Relaxed structures from a DFT study of Ce on Zr's site in ZrO2 (P42/nmc)

They can include metastable forms and reference structures, such as a clean host or a free molecule. Learned potentials proposed many of the starting structures, and made any amorphous part.

A periodic cell (CeO40Zr19), relaxed in r2SCAN:
60
Lattice="3.6008 7.2017 -5.2272 3.6008 7.2017 5.2272 7.2017 -3.6008 -5.2272" pbc="T T T"
O 9.887 2.645 -8.106
O 8.117 4.533 -7.581
Zr 6.304 4.51 -6.516
Zr 9.882 4.5 -6.529
O 6.324 2.692 -5.499
O 9.883 2.712 -5.5
O 6.326 6.318 -5.485
O 9.877 6.3 -5.503
O 13.537 9.883 -5.49
O 8.112 0.904 -4.967
O 4.578 4.504 -4.955
O 8.086 4.5 -4.963
O 8.106 8.112 -4.992
O 11.638 8.117 -4.966
Zr 8.092 -0.907 -3.948
Zr 4.492 2.712 -3.901
Zr 8.102 2.701 -3.924
Zr 4.483 6.304 -3.941
Zr 8.116 6.311 -3.945
Zr 11.707 6.323 -3.908
Zr 8.125 9.898 -3.937
Zr 11.704 9.901 -3.924
O 6.3 -0.835 -2.888
O 2.692 2.697 -2.853
O 6.305 2.695 -2.88
O 9.901 2.702 -2.881
O 9.908 6.235 -2.889
O 6.301 6.264 -2.884
O 6.307 9.937 -2.884
O 9.92 9.96 -2.879
O 4.493 0.925 -2.36
O 4.407 8.102 -2.448
O 8.204 8.101 -2.442
O 11.691 8.073 -2.359
O 8.108 0.917 -2.348
O 4.5 4.475 -2.342
O 8.101 4.479 -2.345
O 8.108 11.73 -2.343
Zr 2.701 0.902 -1.313
Zr 6.295 0.901 -1.323
Zr 2.702 4.495 -1.291
Zr 6.306 4.474 -1.33
Zr 9.914 4.501 -1.321
Ce 6.304 8.102 -1.306
Zr 9.932 8.104 -1.296
Zr 6.301 11.729 -1.331
O 2.675 2.688 -0.258
O 6.274 2.719 -0.261
O 9.932 6.301 -0.276
O 6.302 6.196 -0.175
O 6.308 10.007 -0.175
O 0.898 0.891 0.231
O 4.424 4.497 0.271
O 8.169 4.485 0.265
O 4.473 8.105 0.265
O 8.135 8.098 0.267
Zr 4.512 6.288 1.327
Zr 8.101 6.28 1.322
O 6.311 6.304 2.375
O 4.512 8.079 2.864

A periodic cell (CeO40Zr19, charge +2), relaxed in r2SCAN:
60
Lattice="3.6008 7.2017 -5.2272 3.6008 7.2017 5.2272 7.2017 -3.6008 -5.2272" pbc="T T T"
O 9.974 2.912 -8.088
O 7.946 4.511 -7.713
Zr 6.182 4.489 -6.568
Zr 9.543 4.516 -6.51
O 6.32 2.694 -5.536
O 6.246 6.282 -5.514
O 9.803 6.325 -5.467
O 13.562 9.854 -5.5
O 9.862 2.728 -5.433
O 8.107 0.958 -5.062
O 4.542 4.435 -5.052
O 8.024 4.514 -5.031
O 8.028 8.119 -5.043
O 11.658 8.141 -5.039
Zr 8.08 -0.799 -4.041
Zr 4.506 6.188 -4.04
Zr 8.104 9.879 -3.981
Zr 11.745 9.954 -3.954
Zr 4.52 2.682 -3.918
Zr 8.094 2.721 -3.941
Zr 8.155 6.339 -3.945
Zr 11.778 6.443 -3.864
O 6.367 -1.135 -2.882
O 6.303 2.717 -2.885
O 9.972 6.285 -2.889
O 6.264 6.389 -2.89
O 6.248 9.81 -2.889
O 9.914 9.916 -2.936
O 2.751 2.662 -2.837
O 9.855 2.697 -2.844
O 8.3 8.087 -2.528
O 4.533 0.809 -2.399
O 8.052 0.869 -2.443
O 4.507 4.534 -2.435
O 8.102 4.566 -2.419
O 11.814 8.151 -2.449
O 8.017 11.672 -2.434
Zr 6.312 4.497 -1.362
Zr 10.037 8.124 -1.355
Zr 2.713 0.889 -1.319
Zr 6.286 0.903 -1.31
Zr 2.776 4.547 -1.28
Zr 9.902 4.509 -1.33
Ce 6.56 8.086 -1.301
Zr 6.211 11.69 -1.336
O 4.388 8.104 -1.111
O 2.659 2.735 -0.285
O 6.266 2.719 -0.296
O 9.989 6.322 -0.307
O 6.373 6.179 -0.166
O 6.294 9.99 -0.159
O 4.457 4.497 0.197
O 8.219 4.478 0.181
O 8.219 8.082 0.252
O 0.925 0.895 0.417
O 4.508 8.108 0.368
Zr 8.094 6.246 1.314
Zr 4.466 6.181 1.381
O 6.265 6.301 2.366
O 4.507 8.079 2.87

A periodic cell (CeO40Zr19, charge -2, atomic moments summing to 1.7 μB), relaxed in r2SCAN:
60
Lattice="3.6008 7.2017 -5.2272 3.6008 7.2017 5.2272 7.2017 -3.6008 -5.2272" pbc="T T T"
O 9.884 2.595 -8.115
O 8.144 4.542 -7.578
Zr 6.326 4.514 -6.509
Zr 9.89 4.506 -6.509
O 6.345 2.691 -5.513
O 9.854 2.709 -5.514
O 6.338 6.321 -5.481
O 9.861 6.312 -5.515
O 13.541 9.859 -5.491
O 8.115 0.898 -4.95
O 4.616 4.498 -4.953
O 8.085 4.502 -4.951
O 8.1 8.124 -5.018
O 11.589 8.124 -4.945
Zr 8.095 -0.928 -3.95
Zr 4.476 2.706 -3.895
Zr 8.105 2.702 -3.919
Zr 4.482 6.296 -3.944
Zr 8.113 6.33 -3.949
Zr 11.702 6.316 -3.907
Zr 8.129 9.902 -3.942
Zr 11.706 9.896 -3.921
O 6.3 -0.773 -2.902
O 6.3 2.678 -2.889
O 9.907 2.714 -2.889
O 6.294 6.213 -2.9
O 9.905 6.173 -2.902
O 6.317 9.988 -2.912
O 9.93 10.012 -2.887
O 2.678 2.696 -2.835
O 4.334 8.114 -2.499
O 8.281 8.094 -2.51
O 4.481 0.939 -2.361
O 11.666 8.064 -2.351
O 8.121 0.94 -2.326
O 4.488 4.455 -2.335
O 8.091 4.452 -2.324
O 8.122 11.748 -2.336
Zr 2.702 0.897 -1.31
Zr 6.295 0.919 -1.336
Zr 2.679 4.488 -1.284
Zr 6.293 4.486 -1.332
Zr 9.915 4.479 -1.332
Ce 6.303 8.105 -1.311
Zr 9.917 8.094 -1.28
Zr 6.317 11.718 -1.337
O 2.662 2.679 -0.258
O 6.271 2.738 -0.262
O 9.948 6.286 -0.292
O 6.316 6.125 -0.111
O 6.293 10.07 -0.123
O 0.901 0.873 0.216
O 4.386 4.502 0.27
O 8.223 4.47 0.283
O 4.417 8.097 0.286
O 8.189 8.098 0.281
Zr 4.533 6.29 1.336
Zr 8.106 6.277 1.319
O 6.33 6.305 2.399
O 4.525 8.066 2.866

A periodic cell (CeO40Zr19, charge -1, atomic moments summing to 0.9 μB), relaxed in r2SCAN:
60
Lattice="3.6008 7.2017 -5.2272 3.6008 7.2017 5.2272 7.2017 -3.6008 -5.2272" pbc="T T T"
O 9.877 2.591 -8.121
O 8.142 4.549 -7.582
Zr 6.322 4.52 -6.509
Zr 9.89 4.51 -6.514
O 6.344 2.695 -5.514
O 9.863 2.713 -5.517
O 6.348 6.331 -5.489
O 9.853 6.317 -5.514
O 13.55 9.866 -5.49
O 8.12 0.902 -4.951
O 8.086 4.505 -4.955
O 8.101 8.13 -5.013
O 11.592 8.124 -4.958
O 4.634 4.512 -4.943
Zr 8.094 -0.921 -3.946
Zr 4.478 2.716 -3.902
Zr 8.109 2.707 -3.923
Zr 4.487 6.309 -3.933
Zr 8.116 6.332 -3.947
Zr 11.713 6.321 -3.904
Zr 8.127 9.902 -3.934
Zr 11.702 9.9 -3.926
O 6.302 -0.781 -2.897
O 6.304 2.695 -2.893
O 9.909 2.721 -2.893
O 6.308 6.214 -2.909
O 9.911 6.18 -2.895
O 6.308 9.992 -2.902
O 9.932 10.019 -2.89
O 2.684 2.697 -2.828
O 4.333 8.095 -2.494
O 8.281 8.105 -2.506
O 4.488 0.944 -2.361
O 11.671 8.065 -2.353
O 8.113 0.951 -2.333
O 4.49 4.463 -2.329
O 8.1 4.459 -2.329
O 8.118 11.753 -2.329
Zr 2.71 0.907 -1.309
Zr 6.293 0.919 -1.33
Zr 2.687 4.493 -1.284
Zr 6.3 4.492 -1.335
Zr 9.921 4.488 -1.33
Ce 6.303 8.102 -1.304
Zr 9.919 8.1 -1.289
Zr 6.31 11.719 -1.331
O 2.663 2.684 -0.254
O 6.269 2.741 -0.266
O 9.949 6.294 -0.286
O 6.299 6.131 -0.12
O 6.315 10.086 -0.112
O 0.904 0.884 0.22
O 4.382 4.497 0.284
O 8.218 4.478 0.274
O 4.418 8.114 0.295
O 8.189 8.103 0.288
Zr 4.529 6.291 1.328
Zr 8.105 6.284 1.315
O 6.326 6.309 2.389
O 4.529 8.065 2.872

A periodic cell (CeO40Zr19, charge +2), relaxed in r2SCAN:
60
Lattice="3.6008 7.2017 -5.2272 3.6008 7.2017 5.2272 7.2017 -3.6008 -5.2272" pbc="T T T"
O 9.84 2.673 -8.114
O 8.037 4.493 -7.654
Zr 9.784 4.458 -6.643
Zr 6.255 4.459 -6.519
O 6.318 2.67 -5.471
O 10.227 2.784 -5.519
O 10.193 6.16 -5.509
O 13.504 9.913 -5.482
O 6.31 6.228 -5.422
O 8.247 0.93 -5.009
O 8.162 4.437 -5.037
O 4.464 4.46 -5.009
O 8.179 7.946 -5.047
O 11.659 8.219 -5.044
Zr 8.09 -0.929 -3.966
Zr 8.114 9.743 -3.969
Zr 11.658 9.985 -3.952
Zr 4.459 2.702 -3.896
Zr 8.066 2.669 -3.893
Zr 8.095 6.175 -3.894
Zr 4.448 6.283 -3.949
Zr 11.7 6.58 -3.858
O 6.248 -0.906 -2.89
O 6.281 2.664 -2.869
O 6.304 6.257 -2.866
O 6.308 9.877 -2.894
O 9.884 9.921 -2.882
O 9.865 2.655 -2.843
O 2.709 2.774 -2.801
O 9.891 6.231 -2.845
O 8.189 8.068 -2.469
O 8.087 0.835 -2.41
O 4.492 0.878 -2.394
O 4.505 4.525 -2.402
O 8.057 4.465 -2.393
O 4.407 8.084 -2.443
O 11.674 8.111 -2.384
O 8.068 11.656 -2.374
Ce 6.305 8.086 -1.352
Zr 6.333 0.813 -1.334
Zr 2.733 4.46 -1.291
Zr 6.243 4.456 -1.313
Zr 9.802 4.528 -1.275
Zr 9.905 8.1 -1.303
Zr 6.248 11.725 -1.304
Zr 2.798 0.803 -1.241
O 6.271 2.669 -0.278
O 9.968 6.329 -0.252
O 2.718 2.6 -0.244
O 6.136 9.937 -0.159
O 6.149 6.22 -0.134
O 0.897 0.864 0.168
O 4.445 4.33 0.19
O 8.116 4.551 0.191
O 8.095 8.099 0.228
Zr 8.03 6.334 1.337
Zr 4.467 5.972 1.362
O 4.569 8.078 1.418
O 6.277 6.26 2.448
O 4.524 8.093 2.903

A periodic cell (CeO40Zr19, charge +2), relaxed in r2SCAN:
60
Lattice="3.6008 7.2017 -5.2272 3.6008 7.2017 5.2272 7.2017 -3.6008 -5.2272" pbc="T T T"
O 9.814 2.661 -8.031
O 8.074 4.566 -7.586
Zr 9.825 4.434 -6.532
Zr 6.249 4.503 -6.53
O 6.22 2.684 -5.487
O 6.274 6.303 -5.456
O 9.833 2.686 -5.401
O 9.915 6.185 -5.415
O 13.383 9.957 -5.397
O 8.079 0.884 -4.973
O 4.452 4.544 -5.026
O 8.018 4.468 -4.992
O 8.114 8.068 -4.956
O 11.62 8.041 -4.937
Zr 4.374 2.752 -3.975
Zr 8.096 9.916 -3.976
Zr 8.074 -0.909 -3.929
Zr 8.03 2.688 -3.915
Zr 11.657 6.181 -3.903
Zr 4.403 6.34 -3.937
Zr 8.045 6.256 -3.918
Zr 11.627 9.772 -3.864
Zr 4.549 -0.789 -3.699
O 2.628 2.584 -2.851
O 6.197 2.666 -2.895
O 6.276 9.891 -2.873
O 9.862 9.967 -2.86
O 6.352 -0.873 -2.764
O 9.818 2.69 -2.786
O 6.212 6.2 -2.802
O 9.854 6.211 -2.831
O 4.345 4.426 -2.462
O 4.381 8.048 -2.453
O 8.035 4.42 -2.397
O 8.16 8.068 -2.431
O 11.634 8.087 -2.364
O 8.027 11.711 -2.387
O 4.491 0.826 -2.303
O 8.063 0.937 -2.328
Zr 6.127 4.27 -1.523
Zr 2.646 0.896 -1.304
Zr 2.62 4.513 -1.276
Zr 9.84 4.556 -1.337
Ce 6.292 8.101 -1.343
Zr 9.869 8.081 -1.263
Zr 6.232 11.772 -1.278
Zr 6.299 0.8 -1.221
O 2.739 2.714 -0.246
O 6.295 2.669 -0.24
O 9.878 6.319 -0.187
O 6.242 9.985 -0.19
O 7.1 5.546 -0.109
O 0.893 0.913 0.209
O 8.153 4.531 0.221
O 4.563 4.582 0.159
O 4.609 7.939 0.25
O 8.007 8.091 0.284
Zr 4.358 6.227 1.442
O 6.235 6.33 2.346
O 4.43 8.056 2.86

A periodic cell (CeO96Zr47), relaxed in r2SCAN:
144
Lattice="0 -7.2017 10.4544 7.2017 -10.8025 0 7.2017 10.8025 0" pbc="T T T"
O 0.906 0.9 0.234
O 4.497 0.903 0.235
O 4.501 -6.299 0.264
O 8.098 -6.297 0.266
O 4.503 -2.702 0.264
O 8.104 -2.7 0.269
O 11.702 -2.701 0.269
O 8.103 0.902 0.269
O 11.703 0.901 0.269
O 4.507 4.505 0.266
O 8.103 4.504 0.264
O 8.101 8.1 0.264
Zr 8.081 -8.104 1.287
Zr 4.504 -4.499 1.304
Zr 8.102 -4.499 1.309
Zr 11.704 -4.5 1.309
Zr 0.877 -0.898 1.287
Zr 4.523 -0.896 1.286
Zr 8.11 -0.904 1.303
Zr 11.696 -0.905 1.302
Zr 4.526 2.7 1.289
Zr 8.109 2.708 1.3
Zr 11.698 2.707 1.3
Zr 8.101 6.304 1.304
O 6.285 -8.06 2.333
O 9.904 -8.068 2.325
O 2.701 -4.494 2.337
O 6.302 -4.5 2.34
O 9.903 -4.505 2.347
O 2.701 -0.932 2.322
O 6.319 -0.94 2.334
O 13.486 -0.94 2.334
O 6.321 2.743 2.335
O 9.903 2.705 2.342
O 6.303 6.303 2.34
O 9.903 -0.903 2.351
O 8 -9.901 2.791
O 4.606 0.901 2.792
O 4.492 -6.286 2.88
O 8.102 -6.295 2.885
O 0.901 -2.706 2.884
O 4.502 -2.706 2.883
O 8.113 -2.714 2.886
O 11.694 -2.714 2.886
O 8.108 0.901 2.877
O 11.699 0.901 2.877
O 4.503 4.508 2.887
O 8.113 4.516 2.88
Zr 6.269 -9.902 3.928
Zr 2.702 -6.303 3.917
Zr 6.299 -6.299 3.917
Zr 9.903 -6.268 3.909
Zr 2.702 -2.731 3.906
Zr 6.304 -2.7 3.919
Zr 9.903 -2.697 3.922
Zr 13.503 -2.7 3.92
Ce 2.702 0.9 3.92
Zr 6.337 0.901 3.929
Zr 9.903 0.9 3.922
Zr 6.306 4.503 3.919
O 6.291 -11.699 4.954
O 6.29 -8.103 4.952
O 9.905 -8.002 5.048
O 2.701 -4.5 4.96
O 6.303 -4.5 4.953
O 9.904 -4.5 4.966
O 13.505 -4.5 4.954
O 2.701 -1 5.046
O 6.315 -0.897 4.953
O 9.904 -0.898 4.958
O 6.315 2.699 4.953
O 9.903 2.701 4.952
O 4.493 -9.901 5.495
O 8.066 -9.9 5.513
O 4.501 -6.299 5.49
O 8.065 -6.288 5.504
O 11.742 -6.29 5.505
O 0.862 -2.71 5.504
O 4.54 -2.711 5.503
O 8.104 -2.7 5.499
O 11.703 -2.7 5.499
O 4.539 0.901 5.513
O 8.113 0.901 5.495
O 8.104 4.503 5.491
Zr 4.501 -8.096 6.531
Zr 0.896 -4.505 6.533
Zr 4.506 -4.505 6.533
Zr 8.1 -4.497 6.536
Zr 11.707 -4.497 6.536
Zr 8.105 -0.902 6.533
Zr 11.702 -0.902 6.533
Zr 8.103 2.706 6.53
Zr 8.106 -11.721 6.552
Zr 8.105 -8.079 6.551
Zr 11.699 -8.082 6.553
Zr 4.499 -0.921 6.551
O 6.297 -11.704 7.573
O 9.904 -11.69 7.603
O 2.701 -8.1 7.564
O 6.297 -8.097 7.572
O 9.902 -8.111 7.604
O 2.702 -4.496 7.567
O 6.303 -4.499 7.575
O 9.903 -4.503 7.571
O 13.504 -4.499 7.575
O 6.308 -0.902 7.573
O 9.903 -0.902 7.568
O 6.308 2.705 7.572
O 8.103 -13.494 8.112
O 4.502 -9.901 8.106
O 8.098 -9.902 8.118
O 0.9 -6.299 8.096
O 4.503 -6.299 8.096
O 8.104 -6.307 8.113
O 11.701 -6.308 8.113
O 4.502 -2.692 8.112
O 8.104 -2.7 8.111
O 11.703 -2.7 8.111
O 4.506 0.901 8.117
O 8.103 0.901 8.105
Zr 6.3 -13.498 9.148
Zr 2.702 -9.901 9.142
Zr 6.299 -9.904 9.146
Zr 2.702 -6.298 9.138
Zr 6.297 -6.3 9.142
Zr 13.51 -6.301 9.141
Zr 6.305 -2.695 9.148
Zr 9.903 -2.697 9.144
Zr 6.305 0.898 9.146
Zr 9.903 -9.905 9.154
Zr 9.903 -6.303 9.155
Zr 2.702 -2.696 9.153
O 6.306 -15.304 10.181
O 6.302 -11.701 10.182
O 9.903 -11.705 10.2
O 2.702 -8.103 10.173
O 6.299 -8.099 10.181
O 9.903 -8.1 10.198
O 13.508 -8.1 10.181
O 2.702 -4.497 10.178
O 6.299 -4.5 10.181
O 9.903 -4.497 10.184
O 6.303 -0.899 10.182
O 9.903 -0.898 10.181

A periodic cell (CeO96Zr47, charge +2), relaxed in r2SCAN:
144
Lattice="0 -7.2017 10.4544 7.2017 -10.8025 0 7.2017 10.8025 0" pbc="T T T"
O 4.492 -6.302 0.249
O 4.519 -2.713 0.241
O 8.092 -2.716 0.165
O 4.492 0.9 0.221
O 8.096 0.885 0.247
O 11.685 0.898 0.245
O 4.506 4.5 0.248
O 8.092 4.501 0.246
O 8.086 -6.306 0.255
O 11.678 -2.713 0.257
O 0.895 0.897 0.293
O 8.092 8.104 0.251
Zr 8.08 -8.089 1.323
Zr 4.501 -4.517 1.325
Zr 8.098 -4.507 1.29
Zr 11.702 -4.522 1.335
Zr 0.877 -0.91 1.326
Zr 4.523 -0.9 1.287
Zr 8.092 -0.926 1.264
Zr 11.671 -0.905 1.299
Zr 4.526 2.7 1.28
Zr 8.095 2.697 1.277
Zr 11.673 2.707 1.281
Zr 8.098 6.294 1.303
O 9.926 -8.077 2.34
O 2.69 -4.483 2.347
O 6.308 -4.529 2.343
O 6.319 -0.96 2.329
O 2.717 -0.919 2.339
O 9.873 -0.922 2.348
O 9.881 2.713 2.341
O 6.314 2.755 2.333
O 6.249 -8.098 2.352
O 9.889 -4.517 2.361
O 13.458 -0.905 2.356
O 6.31 6.332 2.351
O 8.102 -2.731 2.829
O 4.616 0.893 2.776
O 11.634 0.888 2.831
O 8.02 -9.898 2.901
O 4.494 -6.291 2.867
O 8.106 -6.331 2.868
O 0.906 -2.673 2.872
O 4.494 -2.714 2.864
O 11.698 -2.706 2.879
O 8.092 0.898 2.856
O 4.5 4.531 2.87
O 8.107 4.526 2.867
Zr 6.178 -9.905 3.855
Zr 2.697 -6.345 3.888
Zr 6.311 -6.305 3.918
Zr 9.905 -6.24 3.925
Zr 2.704 -2.765 3.921
Zr 6.293 -2.692 3.891
Zr 9.89 -2.67 3.875
Zr 13.514 -2.705 3.927
Ce 2.742 0.9 3.894
Zr 6.338 0.897 3.926
Zr 9.857 0.891 3.914
Zr 6.3 4.485 3.902
O 6.623 -11.617 4.948
O 6.606 -8.186 4.949
O 6.22 -4.465 4.935
O 13.435 -4.547 4.948
O 2.801 -4.578 4.953
O 10.008 -4.425 4.958
O 6.288 -0.893 4.952
O 9.94 -0.892 4.966
O 6.293 2.688 4.96
O 9.937 2.675 4.962
O 9.727 -8.034 5.058
O 2.54 -0.974 5.068
O 8.087 -6.108 5.441
O 0.887 -2.897 5.45
O 8.096 -2.665 5.445
O 4.594 -9.908 5.462
O 4.637 -6.39 5.486
O 11.651 -6.332 5.49
O 4.457 -2.677 5.487
O 11.865 -2.617 5.501
O 4.487 0.9 5.505
O 8.109 0.895 5.472
O 8.109 4.456 5.47
Zr 4.506 -4.526 6.494
Zr 11.714 -4.483 6.503
Zr 8.077 -0.891 6.532
Zr 8.081 2.679 6.541
Zr 8.098 -12.024 6.589
O 8.145 -9.902 6.643
Zr 4.481 -8.124 6.566
Zr 11.683 -8.084 6.567
Zr 8.098 -7.781 6.586
Zr 0.892 -4.627 6.568
Zr 8.097 -4.379 6.559
Zr 4.471 -0.925 6.561
Zr 11.681 -0.883 6.572
O 6.287 -11.724 7.614
O 2.688 -8.111 7.573
O 6.282 -8.077 7.606
O 9.909 -8.048 7.642
O 2.694 -4.515 7.566
O 6.3 -4.497 7.564
O 9.896 -4.487 7.562
O 13.507 -4.505 7.581
O 6.286 -0.906 7.57
O 9.887 -0.9 7.572
O 6.29 2.702 7.579
O 9.905 -11.731 7.658
O 8.096 -13.526 8.103
O 4.461 -9.909 8.094
O 8.112 -9.894 8.119
O 0.89 -6.324 8.111
O 4.475 -6.291 8.082
O 8.092 -6.275 8.095
O 11.714 -6.272 8.097
O 4.502 -2.722 8.096
O 8.091 -2.682 8.085
O 11.683 -2.713 8.099
O 4.513 0.903 8.109
O 8.086 0.895 8.087
Zr 6.255 -6.308 9.139
Zr 6.288 -2.699 9.146
Zr 9.893 -2.705 9.146
Zr 6.263 -13.513 9.16
Zr 2.654 -9.904 9.167
Zr 6.183 -9.922 9.19
Zr 10.012 -9.93 9.214
Zr 2.696 -6.298 9.16
Zr 9.929 -6.315 9.154
Zr 13.493 -6.304 9.164
Zr 2.727 -2.71 9.165
Zr 6.313 0.897 9.161
O 6.293 -15.31 10.201
O 6.278 -11.714 10.205
O 9.917 -11.719 10.234
O 2.696 -8.109 10.19
O 6.274 -8.108 10.192
O 9.917 -8.113 10.214
O 13.491 -8.11 10.202
O 2.691 -4.506 10.194
O 6.291 -4.507 10.178
O 9.894 -4.499 10.183
O 6.291 -0.9 10.188
O 9.893 -0.901 10.19

A periodic cell (CeO96Zr47, charge -1, atomic moments summing to 0.9 μB), relaxed in r2SCAN:
144
Lattice="0 -7.2017 10.4544 7.2017 -10.8025 0 7.2017 10.8025 0" pbc="T T T"
O 0.919 0.902 0.207
O 4.478 0.901 0.2
O 4.504 -6.296 0.263
O 8.085 -6.3 0.273
O 4.511 -2.7 0.264
O 8.105 -2.703 0.286
O 11.698 -2.704 0.284
O 8.104 0.902 0.277
O 11.701 0.901 0.278
O 4.515 4.503 0.272
O 8.1 4.507 0.262
O 8.094 8.102 0.265
Zr 8.077 -8.114 1.29
Zr 4.502 -4.492 1.309
Zr 8.107 -4.506 1.323
Zr 11.697 -4.506 1.325
Zr 0.875 -0.887 1.286
Zr 4.527 -0.884 1.287
Zr 8.114 -0.908 1.312
Zr 11.688 -0.908 1.312
Zr 4.526 2.685 1.288
Zr 8.11 2.714 1.301
Zr 11.696 2.715 1.301
Zr 8.101 6.308 1.309
O 6.277 -8.001 2.326
O 9.902 -8.029 2.305
O 2.7 -4.488 2.327
O 6.3 -4.502 2.335
O 2.705 -0.972 2.297
O 6.326 -1.013 2.33
O 13.477 -1.009 2.324
O 9.902 2.699 2.341
O 6.328 2.811 2.322
O 6.303 6.303 2.334
O 9.901 -4.512 2.358
O 9.901 -0.9 2.368
O 7.933 -9.913 2.738
O 4.674 0.904 2.728
O 4.476 -6.267 2.877
O 8.1 -6.278 2.904
O 0.901 -2.72 2.898
O 4.501 -2.731 2.898
O 8.126 -2.74 2.901
O 11.677 -2.739 2.9
O 8.096 0.899 2.873
O 11.705 0.899 2.874
O 4.5 4.525 2.905
O 8.127 4.537 2.878
Zr 6.267 -9.901 3.931
Zr 2.7 -6.289 3.917
Zr 6.289 -6.296 3.917
Zr 9.9 -6.285 3.913
Zr 2.702 -2.717 3.904
Zr 6.305 -2.701 3.919
Zr 9.902 -2.715 3.938
Zr 13.499 -2.702 3.92
Ce 2.701 0.909 3.92
Zr 6.33 0.9 3.929
Zr 9.901 0.896 3.93
Zr 6.312 4.505 3.916
O 6.248 -11.695 4.943
O 6.237 -8.105 4.939
O 6.294 -4.499 4.949
O 13.506 -4.5 4.948
O 6.352 -0.894 4.946
O 6.359 2.696 4.937
O 9.901 2.711 4.936
O 2.697 -4.477 4.961
O 9.902 -4.527 4.985
O 9.902 -0.911 4.957
O 9.904 -7.939 5.122
O 2.688 -1.05 5.103
O 4.456 -9.904 5.5
O 8.012 -9.895 5.537
O 4.484 -6.288 5.485
O 7.986 -6.293 5.516
O 11.816 -6.293 5.519
O 0.792 -2.702 5.515
O 4.597 -2.699 5.511
O 8.113 -2.711 5.511
O 11.691 -2.71 5.511
O 4.585 0.904 5.532
O 8.146 0.898 5.5
O 8.114 4.513 5.485
Zr 4.502 -8.091 6.518
Zr 0.889 -4.498 6.524
Zr 4.508 -4.498 6.524
Zr 8.095 -4.504 6.538
Zr 11.708 -4.503 6.538
Zr 8.104 -0.904 6.531
Zr 11.7 -0.903 6.531
Zr 8.101 2.71 6.517
Zr 8.113 -11.716 6.558
Zr 8.12 -8.082 6.558
Zr 11.684 -8.082 6.56
Zr 4.487 -0.913 6.557
O 2.7 -8.096 7.549
O 6.29 -11.709 7.573
O 9.901 -11.665 7.634
O 6.292 -8.09 7.569
O 9.902 -8.134 7.646
O 2.699 -4.49 7.553
O 6.299 -4.498 7.577
O 9.902 -4.507 7.575
O 13.503 -4.498 7.578
O 6.308 -0.906 7.572
O 9.902 -0.907 7.57
O 6.311 2.71 7.567
O 8.108 -13.486 8.118
O 4.5 -9.9 8.107
O 8.095 -9.903 8.141
O 0.897 -6.297 8.078
O 4.502 -6.297 8.075
O 8.11 -6.311 8.118
O 11.694 -6.314 8.12
O 4.492 -2.686 8.116
O 8.1 -2.703 8.118
O 11.703 -2.703 8.118
O 4.507 0.903 8.139
O 8.102 0.9 8.106
Zr 2.7 -9.898 9.143
Zr 6.293 -9.904 9.149
Zr 2.699 -6.297 9.122
Zr 6.287 -6.304 9.128
Zr 13.516 -6.303 9.131
Zr 6.3 -2.693 9.15
Zr 9.902 -2.695 9.142
Zr 6.308 0.897 9.148
Zr 6.3 -13.495 9.151
Zr 9.901 -9.909 9.17
Zr 9.901 -6.307 9.174
Zr 2.699 -2.695 9.166
O 6.304 -15.311 10.179
O 6.301 -11.7 10.181
O 9.9 -11.712 10.221
O 2.699 -8.099 10.152
O 6.299 -8.092 10.181
O 9.902 -8.1 10.221
O 13.507 -8.094 10.179
O 2.698 -4.499 10.162
O 6.297 -4.509 10.178
O 9.903 -4.494 10.184
O 6.302 -0.898 10.18
O 9.903 -0.896 10.176

A periodic cell (CeO40Zr19, charge +2), relaxed in HSE06:
60
Lattice="3.6008 7.2017 -5.2272 3.6008 7.2017 5.2272 7.2017 -3.6008 -5.2272" pbc="T T T"
O 9.843 2.678 -8.128
O 8.04 4.483 -7.641
Zr 9.784 4.454 -6.639
Zr 6.255 4.461 -6.527
O 6.322 2.669 -5.492
O 10.217 2.775 -5.526
O 10.181 6.165 -5.515
O 13.503 9.918 -5.496
O 6.309 6.225 -5.437
O 8.246 0.924 -4.997
O 8.163 4.439 -5.019
O 4.46 4.46 -4.998
O 8.173 7.946 -5.036
O 11.657 8.225 -5.031
Zr 8.093 -0.931 -3.963
Zr 8.114 9.74 -3.974
Zr 11.661 9.99 -3.95
Zr 4.464 2.705 -3.896
Zr 8.065 2.667 -3.896
Zr 8.099 6.175 -3.893
Zr 4.451 6.281 -3.946
Zr 11.7 6.585 -3.861
O 6.249 -0.908 -2.898
O 9.858 2.645 -2.855
O 6.28 2.667 -2.886
O 9.891 6.237 -2.852
O 6.306 6.258 -2.883
O 6.31 9.872 -2.914
O 9.885 9.923 -2.902
O 2.713 2.782 -2.819
O 8.193 8.076 -2.456
O 8.082 0.837 -2.395
O 4.489 0.874 -2.379
O 4.506 4.522 -2.388
O 8.059 4.467 -2.377
O 4.41 8.082 -2.408
O 11.678 8.102 -2.374
O 8.066 11.668 -2.366
Ce 6.323 8.087 -1.363
Zr 6.332 0.813 -1.329
Zr 2.736 4.454 -1.29
Zr 6.242 4.459 -1.315
Zr 9.799 4.533 -1.268
Zr 9.911 8.098 -1.306
Zr 6.245 11.731 -1.305
Zr 2.799 0.8 -1.235
O 2.72 2.596 -0.262
O 6.269 2.672 -0.296
O 9.972 6.33 -0.261
O 6.139 6.223 -0.153
O 6.122 9.936 -0.181
O 0.895 0.863 0.195
O 4.442 4.327 0.202
O 8.118 4.557 0.203
O 8.094 8.1 0.245
Zr 8.035 6.337 1.343
Zr 4.462 5.972 1.36
O 4.567 8.078 1.449
O 6.284 6.247 2.437
O 4.524 8.083 2.887
